Relaxed structures from a DFT study of interstitial As in AlN (P63mc)

They can include metastable forms and reference structures, such as a clean host or a free molecule. Learned potentials proposed many of the starting structures, and made any amorphous part.

A periodic cell (Al32AsN32, charge -3), relaxed in r2SCAN:
65
Lattice="7.7677 2.6908 -4.9791 -1.5535 8.0724 -4.9791 7.7677 2.6908 4.9791" pbc="T T T"
N 8.056 9.82 -8.008
As 5.108 9.639 -7.856
Al 6.864 8.624 -7.188
N 10.846 11.613 -5.697
N 7.854 6.246 -5.558
N 4.714 6.269 -5.55
N 9.418 8.956 -5.558
N 3.082 8.967 -5.545
N 6.421 8.879 -5.374
Al 4.725 9.858 -5.136
Al 3.166 7.181 -4.992
Al 9.394 7.163 -4.99
Al 12.264 12.681 -5.033
Al 7.766 4.461 -4.931
Al 0.008 7.136 -4.908
Al 6.272 7.093 -4.891
Al 7.892 9.901 -4.891
Al 10.919 9.924 -4.932
Al 4.666 4.364 -4.824
N 4.682 9.884 -3.154
N 1.663 4.451 -3.075
N 10.859 4.526 -3.112
N 9.336 7.197 -3.104
N 12.409 7.213 -3.111
N 3.206 7.262 -3.112
N 10.863 9.865 -3.05
N 7.79 4.54 -3.049
N 6.296 7.209 -3.026
N 14.191 9.684 -3.029
N 7.804 9.823 -3.026
N 4.655 4.861 -2.913
Al 3.313 3.498 -2.597
Al 3.101 9.024 -2.568
Al 9.352 3.563 -2.462
Al 6.093 3.746 -2.514
Al 1.807 6.248 -2.481
Al 7.818 6.303 -2.453
Al 10.879 6.306 -2.51
Al 6.232 8.988 -2.509
Al 9.351 8.959 -2.453
Al 12.489 8.999 -2.462
Al 10.703 11.733 -2.518
Al 4.725 6.513 -2.363
N 10.832 6.333 -0.671
N 14.033 6.372 -0.717
N 3.167 3.583 -0.62
N 9.382 3.59 -0.571
N 6.23 3.656 -0.565
N 7.808 6.294 -0.566
N 6.244 8.982 -0.632
N 9.353 8.973 -0.566
N 1.522 0.848 -0.48
N 4.712 6.374 -0.482
Al 3.1 1.797 -0.022
Al 4.68 4.534 -0.022
Al 7.819 4.476 -0.012
Al 9.36 7.184 0.007
Al 6.278 7.232 0.07
Al 11.005 4.584 0.155
N 12.432 5.406 1.173
N 7.766 4.4 1.867
N 10.569 4.346 2.065
Al 6.187 3.61 2.412
Al 7.946 6.119 2.499
Al 9.175 3.459 2.617

A periodic cell (Al32AsN32, charge -1), relaxed in r2SCAN:
65
Lattice="7.7677 2.6908 -4.9791 -1.5535 8.0724 -4.9791 7.7677 2.6908 4.9791" pbc="T T T"
N 4.671 9.736 -8.294
N 7.789 9.877 -8.049
Al 6.201 9.013 -7.477
N 7.771 6.284 -5.612
N 4.69 6.366 -5.568
N 3.145 8.885 -5.617
N 9.319 8.976 -5.57
N 10.882 11.635 -5.6
N 6.255 8.922 -5.54
Al 12.499 12.448 -5.198
Al 7.885 4.499 -5.113
Al 6.254 7.142 -4.957
Al 0.066 7.19 -4.972
Al 3.123 7.16 -4.967
Al 9.276 7.191 -4.999
Al 7.78 9.89 -4.99
Al 10.858 9.892 -4.982
Al 4.668 9.642 -4.813
Al 6.175 3.543 -3.29
N 4.565 4.522 -3.325
N 7.869 4.496 -3.236
N 1.546 4.5 -3.091
N 10.928 4.498 -3.103
N 3.111 7.138 -3.075
N 6.253 7.102 -3.065
N 9.302 7.179 -3.104
N 7.803 9.862 -3.093
N 10.86 9.89 -3.106
N 13.999 9.881 -3.082
N 4.75 9.661 -2.854
N 12.302 7.318 -2.823
Al 0.002 3.609 -2.499
Al 3.126 3.627 -2.533
Al 9.359 3.598 -2.513
Al 4.687 6.206 -2.495
Al 7.79 6.221 -2.486
Al 1.558 6.273 -2.478
Al 10.821 6.271 -2.47
Al 3.103 8.909 -2.472
Al 6.336 8.874 -2.45
Al 9.353 8.968 -2.501
Al 12.422 9.092 -2.451
Al 10.92 11.672 -2.524
As 6.465 3.713 -1.053
N 1.669 0.898 -0.614
N 9.495 3.604 -0.598
N 3.03 3.656 -0.644
N 4.643 6.311 -0.563
N 10.843 6.256 -0.609
N 7.879 6.374 -0.584
N 6.352 8.922 -0.593
N 9.373 8.986 -0.606
N 14.022 6.266 -0.504
Al 12.388 7.231 -0.238
Al 3.259 1.872 -0.02
Al 10.984 4.503 0.009
Al 6.261 7.15 0.009
Al 9.379 7.242 0.011
Al 8.108 4.648 0.081
Al 4.447 4.588 0.182
N 5.478 3.167 0.446
N 7.82 4.486 1.93
N 10.915 4.51 1.897
Al 6.151 3.528 2.206
Al 9.39 3.571 2.497

A periodic cell (Al32AsN32, charge +1), relaxed in r2SCAN:
65
Lattice="7.7677 2.6908 -4.9791 -1.5535 8.0724 -4.9791 7.7677 2.6908 4.9791" pbc="T T T"
N 4.639 9.868 -8.062
N 7.798 9.857 -8.055
Al 6.209 9.007 -7.491
N 7.757 6.603 -5.656
N 4.652 6.265 -5.583
N 3.097 8.94 -5.592
N 9.368 9.039 -5.587
N 6.179 9.083 -5.613
N 10.884 11.629 -5.6
Al 6.124 7.324 -5.164
Al 9.387 7.281 -5.099
As 7.769 3.633 -4.957
Al 3.091 7.156 -5.002
Al 4.615 9.866 -5
Al 7.782 9.853 -5.003
Al 10.899 9.877 -4.998
Al 12.434 12.476 -5.005
Al 7.656 5.681 -4.114
N 6.33 7.049 -3.178
N 4.709 4.455 -3.125
N 10.849 4.452 -3.112
N 9.233 7.096 -3.13
N 3.145 7.155 -3.112
N 12.371 7.172 -3.108
N 4.659 9.799 -3.134
N 7.763 9.804 -3.13
N 10.865 9.844 -3.101
N 1.618 4.497 -3.009
N 13.93 9.884 -3.015
Al 6.215 8.925 -2.564
Al 3.149 3.558 -2.499
N 7.77 4.677 -2.509
Al 4.688 6.24 -2.529
Al 10.85 6.239 -2.515
Al 1.592 6.295 -2.484
Al 3.108 8.942 -2.515
Al 12.397 8.946 -2.492
Al 9.318 8.955 -2.526
Al 10.869 11.639 -2.502
Al 6.211 3.577 -2.399
Al 9.334 3.582 -2.401
Al 7.802 6.484 -2.024
N 1.711 0.734 -0.792
N 13.819 6.126 -0.805
N 6.218 8.846 -0.673
N 3.104 3.567 -0.604
N 4.674 6.258 -0.62
N 10.859 6.259 -0.615
N 9.339 8.896 -0.619
N 6.161 3.576 -0.519
N 9.364 3.569 -0.519
N 7.782 6.359 -0.26
Al 7.77 4.472 -0.053
Al 12.424 7.148 -0.054
Al 3.105 1.766 -0.038
Al 4.63 4.482 -0.002
Al 10.916 4.471 -0.012
Al 7.772 9.757 -0.018
Al 6.151 7.163 0.106
Al 9.405 7.184 0.121
N 7.76 4.47 1.878
N 10.904 4.482 1.864
Al 6.189 3.555 2.334
Al 9.336 3.56 2.336
Al 7.775 6.282 2.448

A periodic cell (Al32AsN32, charge +3), relaxed in r2SCAN:
65
Lattice="7.7677 2.6908 -4.9791 -1.5535 8.0724 -4.9791 7.7677 2.6908 4.9791" pbc="T T T"
N 4.617 9.804 -8.209
N 7.789 9.837 -8.099
Al 6.201 8.923 -7.595
N 4.656 6.33 -5.594
N 3.132 8.984 -5.579
N 9.323 8.969 -5.571
N 10.786 11.616 -5.58
N 7.773 6.372 -5.545
N 6.185 9.041 -5.535
Al 7.831 4.57 -5.163
Al 12.392 12.428 -5.128
Al 3.093 7.187 -4.985
Al 6.199 7.171 -4.952
Al 9.351 7.196 -4.959
Al 10.869 9.841 -4.97
Al 7.836 9.806 -4.878
Al 4.574 9.754 -4.737
Al 6.142 3.592 -3.424
N 4.605 4.516 -3.166
N 7.779 4.539 -3.203
N 1.556 4.487 -3.081
N 10.941 4.519 -3.129
N 3.108 7.176 -3.092
N 6.209 7.177 -3.071
N 9.322 7.172 -3.073
N 13.989 9.842 -3.091
N 10.874 9.863 -3.084
N 12.432 7.181 -3.026
N 7.779 9.862 -3.024
Al 9.409 3.606 -2.884
N 4.652 9.841 -2.9
Al 3.11 3.596 -2.5
Al 1.574 6.272 -2.49
Al 4.656 6.274 -2.494
Al 7.767 6.294 -2.484
Al 10.863 6.285 -2.498
Al 3.068 8.923 -2.456
Al 9.352 8.953 -2.476
Al 12.423 8.991 -2.5
Al 10.871 11.654 -2.513
Al 0.014 3.682 -2.416
Al 6.246 8.938 -2.449
As 7.538 2.998 -1.407
N 3.141 3.612 -0.601
N 4.665 6.264 -0.593
N 7.766 6.279 -0.567
N 10.82 6.257 -0.615
N 6.236 8.936 -0.582
N 9.343 8.963 -0.597
N 1.605 0.887 -0.515
N 9.174 3.588 -0.517
N 13.949 6.285 -0.44
N 6.328 3.583 -0.193
Al 12.284 7.258 -0.095
Al 3.167 1.835 -0.046
Al 4.651 4.511 0.041
Al 10.858 4.497 0.005
Al 6.206 7.156 -0.008
Al 9.311 7.198 0.005
Al 7.789 9.819 -0.036
Al 7.81 4.691 0.351
N 10.856 4.482 1.9
N 7.788 4.521 2.169
Al 6.187 3.591 2.567
Al 9.371 3.564 2.564

A periodic cell (Al32AsN32, charge +5), relaxed in r2SCAN:
65
Lattice="7.7677 2.6908 -4.9791 -1.5535 8.0724 -4.9791 7.7677 2.6908 4.9791" pbc="T T T"
N 7.737 9.839 -8.087
N 4.679 9.869 -8.09
Al 6.206 8.934 -7.471
N 3.207 8.866 -5.655
N 4.649 6.224 -5.572
N 7.748 6.176 -5.558
N 6.225 8.927 -5.577
N 9.276 9.08 -5.635
N 10.831 11.679 -5.576
Al 9.269 7.374 -5.196
As 7.627 4.412 -5.098
Al 3.102 7.12 -4.991
Al 6.118 7.176 -4.958
Al 4.677 9.825 -4.99
Al 7.716 9.859 -4.956
Al 10.859 9.876 -5.003
Al 12.405 12.469 -4.981
Al 4.596 4.508 -4.898
Al 9.526 5.423 -3.95
N 7.865 4.533 -3.227
N 10.8 4.507 -3.072
N 9.309 7.075 -3.147
N 3.081 7.177 -3.106
N 6.157 7.163 -3.085
N 12.421 7.162 -3.07
N 4.622 9.845 -3.099
N 7.741 9.816 -3.071
N 10.856 9.806 -3.119
N 13.952 9.847 -3.077
N 1.514 4.482 -3.024
N 4.648 4.466 -3.032
Al 10.948 11.575 -2.57
Al 6.151 3.532 -2.457
Al 3.067 3.591 -2.518
Al 1.537 6.306 -2.548
Al 4.61 6.277 -2.469
Al 3.084 8.954 -2.515
Al 6.164 8.951 -2.493
Al 9.312 8.957 -2.505
Al 12.415 8.954 -2.494
Al 9.365 3.429 -2.368
Al 7.65 6.373 -2.405
Al 10.998 6.329 -2.298
N 1.44 0.92 -0.594
N 6.183 3.563 -0.591
N 4.609 6.242 -0.588
N 7.731 6.262 -0.569
N 13.944 6.257 -0.616
N 6.177 8.942 -0.606
N 9.293 8.943 -0.609
Al 3.235 1.664 -0.51
N 2.962 3.513 -0.517
N 9.281 3.59 -0.529
N 10.855 6.266 -0.474
Al 4.622 4.471 0.02
Al 7.718 4.477 0.008
Al 6.149 7.153 0.01
Al 9.273 7.169 0.04
Al 7.722 9.776 0.002
Al 10.856 4.46 0.069
N 7.733 4.463 1.907
N 10.87 4.441 2.042
Al 9.262 3.533 2.379
Al 6.184 3.55 2.374
Al 7.719 6.257 2.4

A periodic cell (Al32AsN32, charge -2, atomic moments summing to 0.4 μB), relaxed in r2SCAN:
65
Lattice="7.7677 2.6908 -4.9791 -1.5535 8.0724 -4.9791 7.7677 2.6908 4.9791" pbc="T T T"
N 4.681 9.75 -8.254
N 7.788 9.871 -8.078
Al 6.219 9.004 -7.487
N 4.693 6.349 -5.573
N 7.774 6.283 -5.612
N 3.155 8.838 -5.619
N 6.254 8.91 -5.556
N 9.316 8.976 -5.567
N 10.841 11.672 -5.568
Al 12.47 12.47 -5.163
Al 7.881 4.485 -5.127
Al 3.111 7.124 -4.967
Al 6.254 7.136 -4.973
Al 0.076 7.173 -4.988
Al 9.284 7.193 -5.013
Al 7.774 9.882 -4.998
Al 10.837 9.915 -4.979
Al 4.665 9.608 -4.815
N 4.578 4.522 -3.286
Al 6.195 3.554 -3.188
N 7.869 4.505 -3.242
N 1.542 4.528 -3.059
N 10.935 4.507 -3.116
N 3.101 7.148 -3.074
N 6.24 7.114 -3.092
N 9.307 7.179 -3.126
N 7.803 9.861 -3.091
N 10.86 9.884 -3.103
N 14.003 9.88 -3.092
N 12.315 7.34 -2.896
N 4.74 9.646 -2.859
Al 3.109 3.621 -2.537
Al 9.367 3.594 -2.546
Al 4.675 6.229 -2.497
Al 7.786 6.239 -2.516
Al 1.551 6.289 -2.473
Al 10.845 6.292 -2.501
Al 9.354 8.954 -2.492
Al 12.426 9.086 -2.46
Al 10.931 11.657 -2.513
Al 3.09 8.92 -2.448
Al 6.328 8.88 -2.443
As 6.514 3.753 -0.941
N 9.5 3.531 -0.676
N 3.03 3.664 -0.659
N 10.912 6.297 -0.661
N 7.813 6.418 -0.66
N 1.687 0.893 -0.605
N 4.62 6.346 -0.582
N 6.323 8.946 -0.586
N 9.371 8.929 -0.597
N 14.02 6.264 -0.494
Al 12.421 7.225 -0.197
Al 3.309 1.888 -0.028
Al 10.875 4.556 0.036
Al 9.372 7.128 0.028
Al 6.244 7.163 -0.01
Al 4.471 4.598 0.135
Al 8.267 4.74 0.145
N 5.403 3.095 0.432
N 10.948 4.498 1.945
N 7.776 4.454 1.99
Al 6.128 3.513 2.186
Al 9.388 3.583 2.501
Al 7.776 6.283 2.474

A periodic cell (Al32AsN32, atomic moments summing to 0.6 μB), relaxed in r2SCAN:
65
Lattice="7.7677 2.6908 -4.9791 -1.5535 8.0724 -4.9791 7.7677 2.6908 4.9791" pbc="T T T"
N 4.674 9.756 -8.266
N 7.783 9.873 -8.05
Al 6.204 8.998 -7.489
N 7.76 6.306 -5.611
N 4.676 6.365 -5.57
N 3.122 8.91 -5.596
N 9.324 8.964 -5.571
N 10.892 11.614 -5.586
N 6.215 8.978 -5.547
Al 12.492 12.444 -5.184
Al 7.873 4.514 -5.129
Al 0.049 7.176 -4.972
Al 3.107 7.163 -4.968
Al 6.238 7.166 -4.968
Al 9.279 7.184 -4.995
Al 7.79 9.884 -4.987
Al 10.871 9.864 -4.98
Al 4.622 9.62 -4.766
Al 6.176 3.554 -3.355
N 4.573 4.523 -3.3
N 7.869 4.509 -3.25
N 1.554 4.497 -3.088
N 10.923 4.492 -3.104
N 3.105 7.144 -3.075
N 6.242 7.119 -3.074
N 9.314 7.18 -3.103
N 7.796 9.857 -3.095
N 10.87 9.882 -3.101
N 13.994 9.873 -3.081
N 4.718 9.687 -2.857
N 12.31 7.279 -2.834
Al 0.007 3.621 -2.495
Al 3.127 3.615 -2.524
Al 9.36 3.597 -2.522
Al 4.674 6.222 -2.51
Al 7.795 6.244 -2.507
Al 1.555 6.272 -2.479
Al 10.814 6.256 -2.455
Al 3.087 8.907 -2.457
Al 6.318 8.887 -2.452
Al 9.35 8.968 -2.503
Al 12.422 9.069 -2.453
Al 10.92 11.668 -2.516
As 6.551 3.766 -1.118
N 1.636 0.88 -0.618
N 3.039 3.616 -0.622
N 9.505 3.592 -0.6
N 4.666 6.247 -0.57
N 10.839 6.248 -0.595
N 7.868 6.375 -0.593
N 6.329 8.914 -0.593
N 9.362 8.987 -0.608
N 14.011 6.268 -0.501
Al 12.375 7.235 -0.222
Al 3.182 1.824 -0.022
Al 10.996 4.489 0.019
Al 6.256 7.144 0.01
Al 9.375 7.247 0.013
Al 8.168 4.676 0.1
Al 4.413 4.55 0.221
N 5.672 3.275 0.375
N 7.843 4.502 1.938
N 10.918 4.501 1.904
Al 6.185 3.548 2.22
Al 9.393 3.562 2.496

A periodic cell (Al32AsN32, charge +2, atomic moments summing to 0.6 μB), relaxed in r2SCAN:
65
Lattice="7.7677 2.6908 -4.9791 -1.5535 8.0724 -4.9791 7.7677 2.6908 4.9791" pbc="T T T"
N 4.648 9.796 -8.241
N 7.786 9.861 -8.046
Al 6.235 8.947 -7.5
N 7.785 6.344 -5.563
N 4.656 6.358 -5.602
N 3.152 8.999 -5.555
N 9.324 8.973 -5.572
N 10.83 11.619 -5.569
N 6.194 8.967 -5.517
Al 7.891 4.545 -5.178
Al 12.443 12.423 -5.186
Al 0.037 7.16 -4.958
Al 3.095 7.191 -4.979
Al 6.219 7.155 -4.954
Al 9.338 7.201 -4.968
Al 10.865 9.847 -4.968
Al 7.791 9.86 -4.957
Al 4.643 9.695 -4.697
Al 6.094 3.65 -3.566
N 4.555 4.55 -3.255
N 7.817 4.534 -3.248
N 1.554 4.491 -3.084
N 10.891 4.487 -3.085
N 3.107 7.18 -3.086
N 6.216 7.153 -3.065
N 9.314 7.18 -3.079
N 7.784 9.863 -3.072
N 10.872 9.877 -3.08
N 13.994 9.859 -3.084
N 12.397 7.199 -2.965
N 4.669 9.806 -2.855
Al 3.115 3.608 -2.5
Al 9.358 3.588 -2.517
Al 1.57 6.274 -2.487
Al 4.653 6.27 -2.501
Al 7.774 6.276 -2.497
Al 10.834 6.265 -2.493
Al 9.34 8.964 -2.485
Al 12.425 9.019 -2.494
Al 10.888 11.664 -2.5
Al 0.018 3.662 -2.442
Al 3.056 8.924 -2.446
Al 6.289 8.92 -2.449
As 6.983 3.155 -1.585
N 1.635 0.867 -0.58
N 3.138 3.605 -0.586
N 7.771 6.235 -0.575
N 4.666 6.252 -0.587
N 10.81 6.252 -0.623
N 6.288 8.922 -0.584
N 9.342 8.964 -0.592
N 9.32 3.617 -0.536
N 13.962 6.295 -0.496
Al 12.259 7.28 -0.193
Al 3.147 1.811 0.002
N 6.265 3.571 0.023
Al 10.902 4.499 0.026
Al 6.225 7.141 0.002
Al 9.308 7.188 0.001
Al 4.615 4.517 0.109
Al 7.915 4.597 0.284
N 10.901 4.503 1.915
N 7.831 4.517 2.126
Al 6.214 3.595 2.471
Al 9.406 3.557 2.532

A periodic cell (Al32AsN32, charge +4, atomic moments summing to 0.8 μB), relaxed in r2SCAN:
65
Lattice="7.7677 2.6908 -4.9791 -1.5535 8.0724 -4.9791 7.7677 2.6908 4.9791" pbc="T T T"
N 7.747 9.844 -8.079
N 4.673 9.887 -8.096
Al 6.202 8.944 -7.475
N 4.659 6.232 -5.577
N 7.773 6.171 -5.57
N 3.176 8.89 -5.642
N 6.232 8.925 -5.581
N 9.289 9.044 -5.625
N 10.827 11.661 -5.612
As 7.541 4.316 -5.179
Al 9.319 7.331 -5.179
Al 3.11 7.122 -5.005
Al 6.154 7.163 -4.958
Al 4.686 9.82 -5.016
Al 10.857 9.876 -5.003
Al 12.383 12.477 -4.998
Al 4.582 4.492 -4.946
Al 7.733 9.839 -4.939
Al 9.257 5.349 -3.888
N 10.761 4.511 -3.16
N 9.287 7.065 -3.156
N 4.669 4.463 -3.069
N 3.079 7.173 -3.119
N 6.172 7.169 -3.076
N 12.402 7.184 -3.118
N 4.616 9.827 -3.137
N 7.747 9.82 -3.061
N 10.856 9.832 -3.112
N 13.959 9.854 -3.063
N 1.549 4.474 -3.03
N 7.899 4.566 -2.84
Al 10.907 11.622 -2.552
Al 3.099 3.557 -2.506
Al 1.543 6.29 -2.54
Al 4.618 6.273 -2.49
Al 3.09 8.944 -2.526
Al 6.165 8.964 -2.495
Al 9.313 8.964 -2.504
Al 12.416 8.964 -2.498
Al 6.205 3.572 -2.45
Al 10.965 6.332 -2.386
Al 9.344 3.426 -2.312
Al 7.636 6.386 -2.307
N 13.826 6.198 -0.783
N 1.513 0.912 -0.626
N 6.187 3.565 -0.573
N 4.619 6.263 -0.605
N 10.839 6.264 -0.552
N 9.302 8.94 -0.614
N 6.177 8.963 -0.602
N 3.014 3.52 -0.546
N 9.312 3.561 -0.491
N 7.73 6.303 -0.486
Al 3.255 1.694 -0.196
Al 4.628 4.487 -0.014
Al 7.741 4.479 -0.006
Al 10.867 4.469 0.039
Al 6.146 7.176 0.033
Al 9.298 7.176 0.05
Al 7.738 9.796 -0.003
N 7.745 4.457 1.894
N 10.883 4.46 1.931
Al 6.165 3.546 2.285
Al 9.313 3.558 2.383
Al 7.744 6.256 2.393

A periodic cell (Al32AsN32, charge +5), relaxed in r2SCAN:
65
Lattice="7.7677 2.6908 -4.9791 -1.5535 8.0724 -4.9791 7.7677 2.6908 4.9791" pbc="T T T"
N 4.699 9.802 -8.113
N 7.792 9.789 -8.065
Al 6.226 8.935 -7.45
N 4.636 6.216 -5.557
N 3.067 8.897 -5.616
N 6.196 8.934 -5.56
N 9.307 8.929 -5.555
N 10.92 11.622 -5.623
N 7.754 6.121 -5.241
Al 3.08 7.128 -5.006
Al 6.12 7.176 -5.036
Al 9.386 7.171 -5.036
Al 4.608 9.826 -5.044
Al 7.751 9.82 -5.01
Al 10.871 9.846 -5.038
Al 12.461 12.461 -5.011
Al -0.008 7.146 -4.935
Al 7.758 5.971 -3.366
N 4.575 9.837 -3.162
N 4.689 4.439 -3.099
N 10.848 4.442 -3.104
N 3.109 7.117 -3.118
N 12.345 7.163 -3.105
N 7.764 9.772 -3.097
N 10.942 9.861 -3.145
N 1.627 4.449 -3.026
N 9.199 7.149 -3.009
N 6.313 7.154 -3.019
N 13.941 9.831 -3.015
N 7.781 4.361 -2.66
Al 6.094 9.032 -2.664
Al 9.438 9.027 -2.661
Al 3.155 3.525 -2.47
Al 6.163 3.479 -2.499
Al 9.397 3.48 -2.468
Al 1.581 6.232 -2.469
Al 4.667 6.222 -2.499
Al 10.838 6.218 -2.485
Al 3.074 8.91 -2.53
Al 12.408 8.916 -2.465
Al 10.911 11.624 -2.529
Al 7.769 7.673 -1.582
As 0.005 1.736 -0.841
N 1.552 0.843 -0.658
Al 7.766 4.489 -0.723
N 14.008 6.208 -0.668
N 6.307 8.834 -0.708
N 9.224 8.838 -0.709
N 3.092 3.529 -0.586
N 6.166 3.546 -0.562
N 4.619 6.217 -0.624
N 10.944 6.218 -0.609
N 9.366 3.541 -0.527
N 7.772 6.331 -0.235
Al 3.132 1.768 0.001
Al 4.626 4.447 -0.016
Al 10.934 4.436 -0.021
Al 12.448 7.133 0.01
Al 6.004 7.122 0.121
Al 9.544 7.129 0.114
Al 7.784 6.277 1.807
N 10.929 4.454 1.865
Al 6.08 3.525 2.302
Al 9.429 3.507 2.301
N 7.765 4.469 2.296

A periodic cell (Al32AsN32, charge +5), relaxed in HSE06:
65
Lattice="7.7677 2.6908 -4.9791 -1.5535 8.0724 -4.9791 7.7677 2.6908 4.9791" pbc="T T T"
N 7.737 9.843 -8.088
N 4.68 9.871 -8.091
Al 6.206 8.935 -7.473
N 3.203 8.867 -5.657
N 4.651 6.227 -5.574
N 7.749 6.163 -5.554
N 6.223 8.927 -5.578
N 9.274 9.078 -5.635
N 10.833 11.679 -5.573
Al 9.265 7.372 -5.193
As 7.63 4.414 -5.1
Al 3.102 7.119 -4.991
Al 6.122 7.176 -4.96
Al 4.677 9.827 -4.99
Al 7.713 9.859 -4.956
Al 10.859 9.874 -5.005
Al 12.409 12.471 -4.983
Al 4.598 4.512 -4.895
Al 9.535 5.418 -3.944
N 7.868 4.532 -3.248
N 10.798 4.512 -3.059
N 9.313 7.07 -3.15
N 3.08 7.18 -3.105
N 6.159 7.163 -3.087
N 12.42 7.161 -3.066
N 4.621 9.846 -3.097
N 7.743 9.814 -3.07
N 10.856 9.804 -3.12
N 13.953 9.849 -3.079
N 1.513 4.481 -3.026
N 4.648 4.467 -3.03
Al 1.537 6.305 -2.55
Al 10.952 11.572 -2.575
Al 6.145 3.529 -2.454
Al 3.066 3.593 -2.522
Al 4.61 6.279 -2.469
Al 3.083 8.957 -2.513
Al 6.164 8.952 -2.495
Al 9.313 8.958 -2.505
Al 12.418 8.955 -2.496
Al 9.362 3.432 -2.366
Al 7.651 6.372 -2.41
Al 11.001 6.33 -2.287
N 1.433 0.93 -0.588
N 6.18 3.563 -0.591
N 4.608 6.238 -0.588
N 7.732 6.26 -0.573
N 13.954 6.265 -0.608
N 6.18 8.941 -0.606
N 9.294 8.944 -0.61
Al 3.229 1.665 -0.536
N 2.957 3.51 -0.514
N 9.278 3.59 -0.527
N 10.857 6.265 -0.464
Al 4.62 4.468 0.023
Al 7.714 4.477 0.01
Al 6.149 7.15 0.007
Al 9.272 7.171 0.039
Al 7.724 9.776 -0.001
Al 10.855 4.456 0.069
N 7.732 4.464 1.907
N 10.87 4.439 2.048
Al 9.258 3.531 2.377
Al 6.185 3.551 2.38
Al 7.718 6.258 2.401

A periodic cell (Al32AsN32, charge +4, net moment 1 μB), relaxed in HSE06:
65
Lattice="7.7677 2.6908 -4.9791 -1.5535 8.0724 -4.9791 7.7677 2.6908 4.9791" pbc="T T T"
N 7.746 9.843 -8.083
N 4.674 9.889 -8.097
Al 6.203 8.945 -7.477
N 4.663 6.227 -5.578
N 7.779 6.158 -5.562
N 3.178 8.886 -5.645
N 6.238 8.922 -5.581
N 9.288 9.048 -5.625
N 10.825 11.663 -5.611
As 7.544 4.321 -5.202
Al 9.324 7.328 -5.188
Al 3.111 7.122 -5.008
Al 6.163 7.157 -4.962
Al 4.686 9.818 -5.022
Al 10.857 9.875 -5.006
Al 12.383 12.478 -5.001
Al 4.587 4.488 -4.944
Al 7.735 9.837 -4.933
Al 9.252 5.348 -3.869
N 10.762 4.51 -3.162
N 9.287 7.068 -3.158
N 4.674 4.465 -3.066
N 3.078 7.175 -3.12
N 6.17 7.17 -3.079
N 12.4 7.188 -3.124
N 4.613 9.823 -3.141
N 7.745 9.817 -3.053
N 10.853 9.829 -3.115
N 13.954 9.855 -3.058
N 1.552 4.476 -3.024
N 7.893 4.561 -2.844
Al 10.91 11.619 -2.555
Al 3.105 3.561 -2.505
Al 6.216 3.578 -2.456
Al 1.543 6.291 -2.543
Al 4.619 6.276 -2.496
Al 3.085 8.946 -2.529
Al 6.161 8.962 -2.498
Al 9.312 8.957 -2.506
Al 12.413 8.963 -2.499
Al 10.97 6.335 -2.385
Al 9.344 3.419 -2.307
Al 7.629 6.387 -2.301
N 13.832 6.194 -0.786
N 1.485 0.923 -0.615
N 3.021 3.524 -0.551
N 6.189 3.563 -0.572
N 4.619 6.265 -0.608
N 9.302 8.945 -0.611
N 6.175 8.961 -0.603
N 9.315 3.56 -0.479
N 7.729 6.307 -0.475
N 10.838 6.264 -0.546
Al 3.254 1.697 -0.205
Al 4.628 4.486 -0.023
Al 7.743 4.481 -0.006
Al 10.867 4.469 0.046
Al 6.143 7.178 0.038
Al 7.733 9.803 -0.008
Al 9.296 7.181 0.053
N 7.744 4.456 1.905
N 10.885 4.46 1.942
Al 6.161 3.544 2.277
Al 9.311 3.556 2.384
Al 7.743 6.259 2.394

A periodic cell (Al32AsN32, charge +3), relaxed in HSE06:
65
Lattice="7.7677 2.6908 -4.9791 -1.5535 8.0724 -4.9791 7.7677 2.6908 4.9791" pbc="T T T"
N 4.632 9.821 -8.185
N 7.784 9.818 -8.167
Al 6.201 8.944 -7.599
N 4.664 6.328 -5.595
N 3.163 8.978 -5.588
N 9.315 8.98 -5.56
N 10.776 11.62 -5.578
N 7.77 6.417 -5.548
N 6.22 9.086 -5.538
Al 7.755 4.606 -5.241
Al 12.374 12.429 -5.094
Al 3.105 7.185 -4.976
Al 6.195 7.197 -4.955
Al 9.359 7.199 -4.956
Al 10.87 9.843 -4.975
Al 4.602 9.794 -4.777
Al 7.854 9.778 -4.774
Al 6.153 3.599 -3.362
Al 9.356 3.595 -3.371
N 7.757 4.563 -3.275
N 4.6 4.521 -3.164
N 10.914 4.505 -3.168
N 1.557 4.492 -3.078
N 3.102 7.174 -3.086
N 6.207 7.175 -3.075
N 9.321 7.166 -3.073
N 10.875 9.863 -3.087
N 13.979 9.85 -3.089
N 12.426 7.169 -3.044
N 4.635 9.841 -2.93
N 7.782 9.839 -2.928
Al 3.11 3.604 -2.505
Al 1.556 6.29 -2.495
Al 4.653 6.277 -2.498
Al 7.767 6.277 -2.492
Al 10.85 6.256 -2.506
Al 3.039 8.928 -2.466
Al 9.379 8.931 -2.461
Al 12.421 8.982 -2.503
Al 10.892 11.652 -2.514
Al 0.009 3.724 -2.404
Al 6.208 8.925 -2.447
As 7.767 3.039 -1.36
N 3.154 3.632 -0.614
N 10.819 6.233 -0.615
N 4.663 6.264 -0.597
N 7.76 6.26 -0.55
N 6.199 8.922 -0.592
N 9.375 8.934 -0.597
N 1.599 0.886 -0.43
N 13.916 6.271 -0.435
N 6.377 3.591 -0.261
N 9.14 3.578 -0.245
Al 3.232 1.869 -0.09
Al 12.276 7.25 -0.084
Al 7.789 9.728 -0.104
Al 4.681 4.509 0.019
Al 10.842 4.481 0.03
Al 6.197 7.152 -0.007
Al 9.315 7.171 0.008
Al 7.757 4.705 0.449
N 10.862 4.478 1.941
N 7.761 4.529 2.278
Al 6.15 3.568 2.588
Al 9.37 3.564 2.588
